Relaxed structures: Sr2HfZrN4

In Sr2HfZrN4, every Zr atom was replaced by Ti, Mo or Sn. Each began in the structure of Sr2HfZrN4, and the atoms and the lattice relaxed within its symmetry.

Sr2HfTiN4 (C2/m), held on the lattice of Sr2HfZrN4, relaxed in PBEsol (VASP):
{"group": "C2/m", "cell": {"a": 11.896, "b": 3.334, "c": 5.775, "beta": 99.31}, "sites": [["Hf", "2b", 0, 0.5, 0], ["N", "4i", 0.0955, 0.5, 0.3708], ["N", "4i", 0.0973, 0, 0.86], ["Sr", "4i", 0.2482, 0.5, 0.7459], ["Ti", "2c", 0, 0, 0.5]]}
